SrAgSn (P-6m2)

The starting structure is a calculated one from the Alexandria database (agm001263684).

r2SCAN: meta-GGA DFT (our DFT code), gave the structure
HSE06: hybrid DFT (our DFT code), relaxed for itself
PBEsol: plane-wave DFT (GPAW), relaxed for itself
RPA@r2SCAN: random-phase approximation (VASP), at the r2SCAN geometry

Computing times, on virtual CPUs of a shared Intel Xeon server
Method | k-points | One run
r2SCAN (our DFT code) | 8×8×9 | 85 s on 1 CPU
r2SCAN (GPAW) | 8×8×9 | not given
PBEsol (GPAW) | 8×8×9 | not given
rMS-RPBEl (VASP) | 8×8×9 | not given
r2SCAN+D3(BJ)-ATM (our DFT code) | 8×8×9 | 88 s on 1 CPU
HSE06 (our DFT code) | 7×7×7 | 2 min on 2 CPUs
HSE03 (our DFT code) | 7×7×7 | 2.2 min on 2 CPUs
RPA@r2SCAN (VASP) | n/a | not given
One run is the wall time to compute the 3-atom cell from scratch, at fixed geometry with those k-points, plus any analysis of its bands, orbitals and charges, which differs between methods. The RPA's time for a cell covers about twenty starts of its program, on the primitive cell and several k-meshes, which count as one run.

A machine-learned potential finds that this structure, once disturbed, distorts and gains at least 22 meV per atom. The RPA's numerical error is about 5 meV per atom in a crystal with a clear gap and 15 in one without, or at times three times that, so it doesn't resolve smaller differences. The Fermi velocity is from interpolated bands, which at times puts it 10 to 20% too low. HSE06 tends to make a metal's bands too wide and its moments too large, so a GGA is often nearer to measurement. The density of states is a broadened average over interpolated bands, and can be 20% or more from the value at the Fermi level itself.

The crystal is hexagonal (P-6m2). Its primitive cell in extended XYZ format, in Å:
3
Lattice="4.9066 0 0 -2.4533 4.2493 0 0 0 3.9997" pbc="T T T"
Sr 0 0 0
Ag 0 2.833 2
Sn 2.453 1.416 2

Method | Formation energy (eV/atom) | Volume per atom (Å³) | Density of states at E_F (states/eV per atom) | Mean Fermi velocity (10⁵ m/s)
r2SCAN | −0.558 | 27.80 | 0.26 | 8.3
HSE06 | −0.546 | 27.68 | 0.19 | 9.7
PBEsol | −0.532 | 26.62 | 0.27 | 7.8
RPA@r2SCAN | −0.529 | n/a | n/a | n/a

It has no band gap in r2SCAN. It has none in HSE06 or HSE03 either. With 11×11×12 k-points in place of 8×8×9, r2SCAN gives a mean Fermi velocity of 7.6 × 10⁵ m/s.

At 0 K, the machine-learned potential MACE-MPA-0 finds it unstable, with imaginary vibration in a supercell of 48 atoms (down to 54i cm⁻¹).